V6InSn (Pm-3)

V6InSn was derived from Nb3Sn (Pm-3n) by making a 1 + 1 superlattice of Sn and In (001) planes, then replacing Nb by V.

How was it computed?
We optimised the atoms and lattice with plane-wave r2SCAN in VASP, keeping the symmetry. For comparison we relaxed it with PBEsol (VASP) and the machine-learned potential SevenNet-l3i5.

Computing times, on virtual CPUs of a shared Intel Xeon server
Method | k-points | One run
r2SCAN (VASP) | 8×8×8 | not given
r2SCAN (GPAW) | 8×8×8 | 3.3 min on 8 CPUs
PBEsol (VASP) | 8×8×8 | not given
v2-sregTM (VASP) | 8×8×8 | not given
SevenNet-l3i5 | n/a | under 1 s on 1 CPU
One run is the wall time to compute the 8-atom cell from scratch, at fixed geometry with those k-points, plus any analysis of its bands, orbitals and charges, which differs between methods.

The density of states is a broadened average over interpolated bands, and can be 20% or more from the value at the Fermi level itself.

What does the calculation predict?
Formation energy (eV/atom): r2SCAN gives 0.007, PBEsol gives 0.011, SevenNet-l3i5 gives 0.038
Volume per atom (Å³): r2SCAN gives 15.10, PBEsol gives 14.74, SevenNet-l3i5 gives 15.45
Bulk modulus (GPa): SevenNet-l3i5 gives 156
Density of states at E_F (states/eV per atom): r2SCAN gives 1.66, PBEsol gives 1.81

It has no band gap in r2SCAN, and the states at the Fermi level are mainly V d. The hybrid HSE06 in the program VASP has no result, as it failed a test of convergence.

What is known of its stability?
At 0 K, SevenNet-l3i5 finds no imaginary vibration in a supercell of 64 atoms.

Where are the atoms?
The crystal is cubic (Pm-3). Its primitive cell in POSCAR format:
V6InSn
1.0
4.9438 0 0
0 4.9438 0
0 0 4.9438
V In Sn
6 1 1
Direct
0.7488 0 0.5
0.2512 0 0.5
0.5 0.2512 0
0.5 0.7488 0
0 0.5 0.7488
0 0.5 0.2512
0 0 0
0.5 0.5 0.5